Relaxed structures: AlSb

One point defect at a time was put into AlSb: Al vacancy; He interstitial. The perfect cell has 32 atoms. Its lattice was held, and the atoms relaxed.

A neutral Al vacancy in AlSb (P42/mnm), 32-atom cell, relaxed in r2SCAN:
{"group": "Imm2", "cell": {"a": 10.634, "b": 17.527, "c": 10.634}, "sites": [["Al", "2a", 0, 0, 0.8328], ["Al", "2b", 0, 0.5, 0.172], ["Al", "2b", 0, 0.5, 0.8297], ["Al", "4d", 0, 0.2462, 0.1761], ["Al", "4d", 0, 0.2493, 0.8276], ["Al", "8e", 0.1679, 0.1249, 0.4925], ["Al", "8e", 0.1747, 0.3764, 0.502], ["Sb", "4c", 0.1803, 0, 0.0094], ["Sb", "4c", 0.1872, 0.5, 0.0017], ["Sb", "4d", 0, 0.1138, 0.3028], ["Sb", "4d", 0, 0.1239, 0.6854], ["Sb", "4d", 0, 0.3748, 0.3154], ["Sb", "4d", 0, 0.3752, 0.6871], ["Sb", "8e", 0.1863, 0.2505, 0.0011]]}

A neutral Al vacancy in AlSb (P42/mnm), 32-atom cell, relaxed in PBEsol:
{"group": "Imm2", "cell": {"a": 10.605, "b": 17.473, "c": 10.605}, "sites": [["Al", "2a", 0, 0, 0.834], ["Al", "2b", 0, 0.5, 0.1719], ["Al", "2b", 0, 0.5, 0.8295], ["Al", "4d", 0, 0.2457, 0.177], ["Al", "4d", 0, 0.2489, 0.8276], ["Al", "8e", 0.1665, 0.1246, 0.4898], ["Al", "8e", 0.1759, 0.3774, 0.5026], ["Sb", "4c", 0.1747, 0, 0.0182], ["Sb", "4c", 0.1875, 0.5, 0.0012], ["Sb", "4d", 0, 0.1093, 0.2969], ["Sb", "4d", 0, 0.1235, 0.6844], ["Sb", "4d", 0, 0.375, 0.3166], ["Sb", "4d", 0, 0.375, 0.687], ["Sb", "8e", 0.1866, 0.2507, 0.0012]]}

A neutral Al vacancy in AlSb (P42/mnm), 32-atom cell, relaxed in r2SCAN+D4:
{"group": "Imm2", "cell": {"a": 10.593, "b": 17.488, "c": 10.593}, "sites": [["Al", "2a", 0, 0, 0.1721], ["Al", "2a", 0, 0, 0.8299], ["Al", "2b", 0, 0.5, 0.8333], ["Al", "4d", 0, 0.2508, 0.8276], ["Al", "4d", 0, 0.2539, 0.176], ["Al", "8e", 0.1674, 0.3753, 0.4918], ["Al", "8e", 0.1749, 0.1234, 0.5023], ["Sb", "4c", 0.1795, 0.5, 0.0114], ["Sb", "4c", 0.1876, 0, 0.0017], ["Sb", "4d", 0, 0.1248, 0.6876], ["Sb", "4d", 0, 0.1252, 0.3154], ["Sb", "4d", 0, 0.3762, 0.6855], ["Sb", "4d", 0, 0.3873, 0.3007], ["Sb", "8e", 0.1868, 0.2494, 0.001]]}

A neutral He interstitial in AlSb (P42/mnm), 32-atom cell, relaxed in r2SCAN:
{"group": "C2", "cell": {"a": 15.039, "b": 17.527, "c": 10.634, "beta": 135.0}, "sites": [["Al", "4c", 0.0716, 0.7576, 0.809], ["Al", "4c", 0.0776, 0.5073, 0.8192], ["Al", "4c", 0.0776, 0.0078, 0.8192], ["Al", "4c", 0.0848, 0.2576, 0.8313], ["Al", "4c", 0.2402, 0.1318, 0.3196], ["Al", "4c", 0.2402, 0.3833, 0.3196], ["Al", "4c", 0.2423, 0.6335, 0.3181], ["Al", "4c", 0.2423, 0.8817, 0.3181], ["He", "2b", 0, 0.2578, 0.5], ["Sb", "4c", 0.0623, 0.1339, 0.3226], ["Sb", "4c", 0.0623, 0.3812, 0.3226], ["Sb", "4c", 0.0664, 0.8838, 0.325], ["Sb", "4c", 0.0664, 0.6313, 0.325], ["Sb", "4c", 0.2324, 0.7576, 0.1635], ["Sb", "4c", 0.2406, 0.0076, 0.1763], ["Sb", "4c", 0.2406, 0.5075, 0.1763], ["Sb", "4c", 0.2461, 0.2576, 0.1857]]}

A neutral He interstitial in AlSb (P42/mnm), 32-atom cell, relaxed in r2SCAN+D4:
{"group": "C2", "cell": {"a": 14.98, "b": 17.488, "c": 10.593, "beta": 135.0}, "sites": [["Al", "4c", 0.0714, 0.7576, 0.8066], ["Al", "4c", 0.0778, 0.0078, 0.8174], ["Al", "4c", 0.0778, 0.5073, 0.8174], ["Al", "4c", 0.0854, 0.2576, 0.8304], ["Al", "4c", 0.2382, 0.3834, 0.3178], ["Al", "4c", 0.2382, 0.1317, 0.3178], ["Al", "4c", 0.2406, 0.8816, 0.3165], ["Al", "4c", 0.2406, 0.6335, 0.3165], ["He", "2b", 0, 0.2578, 0.5], ["Sb", "4c", 0.0618, 0.3811, 0.3244], ["Sb", "4c", 0.0618, 0.134, 0.3244], ["Sb", "4c", 0.0663, 0.6313, 0.3269], ["Sb", "4c", 0.0663, 0.8839, 0.3269], ["Sb", "4c", 0.2301, 0.7576, 0.1613], ["Sb", "4c", 0.2384, 0.0076, 0.1744], ["Sb", "4c", 0.2384, 0.5075, 0.1744], ["Sb", "4c", 0.2444, 0.2576, 0.1847]]}
